Orthorhombic Sc6Zn2HgAl3 from first principles

This crystal was modelled from Sc2ZnAl (P4/mmm) by replacing 33.3% of the Zn by Hg in an ordered pattern.

Method
Our DFT code relaxed the cell in r2SCAN, with our DFT code's soft PAW datasets, plane waves to 500 eV, Gaussian smearing of 0.1 eV. A copy was also relaxed with the hybrid HSE06 (our DFT code) and PBEsol (our DFT code).

Computing times, on virtual CPUs of a shared Intel Xeon server
Method | k-points | One run
r2SCAN (our DFT code) | 7×5×7 | 4.3 min on 1 CPU
PBEsol (our DFT code) | 7×5×7 | 3.3 min on 1 CPU
r2SCAN+SOC (our DFT code) | 7×5×7 | 3.1 min on 6 CPUs
TM (VASP) | 7×5×7 | not given
HSE06 (our DFT code) | 7×5×7 | 2.7 min on 12 CPUs
One run is the wall time to compute the 12-atom cell from scratch, at fixed geometry with those k-points, plus any analysis of its bands, orbitals and charges, which differs between methods.

HSE06 tends to make a metal's bands too wide and its moments too large, so a GGA is often nearer to measurement. The density of states is a broadened average over interpolated bands, and can be 20% or more from the value at the Fermi level itself.

Structure
data_Sc6Zn2HgAl3
_symmetry_space_group_name_H-M 'Cmmm'
_symmetry_Int_Tables_number 65
_cell_length_a 4.739
_cell_length_b 14.212
_cell_length_c 6.917
_cell_angle_alpha 90
_cell_angle_beta 90
_cell_angle_gamma 90
loop_
_atom_site_label
_atom_site_fract_x
_atom_site_fract_y
_atom_site_fract_z
Al1 0 0.5 0.5
Al2 0 0.1659 0.5
Sc1 0 0 0.2499
Sc2 0 0.3305 0.2465
Hg1 0 0.5 0
Zn1 0 0.1693 0

Properties
Property | r2SCAN | HSE06 | PBEsol
Formation energy (eV/atom) | −0.470 | −0.474 | −0.452
Volume per atom (Å³) | 19.41 | 19.54 | 18.94
Bulk modulus (GPa) | n/a | n/a | 83
Density of states within 0.4 eV of E_F (states/eV per atom) | 0.59 | 0.44 | 0.66
Shear modulus (GPa) | n/a | n/a | 43
Debye temperature from elasticity (K) | n/a | n/a | 365

It has no band gap in r2SCAN, and the states at the Fermi level are mainly Sc d. It has none in HSE06 either.

Stability
At 0 K, r2SCAN finds no imaginary vibration at the zone centre. Its r2SCAN energy of mixing from Sc2ZnAl and Sc2HgAl in the P4/mmm structure is +6 meV/atom.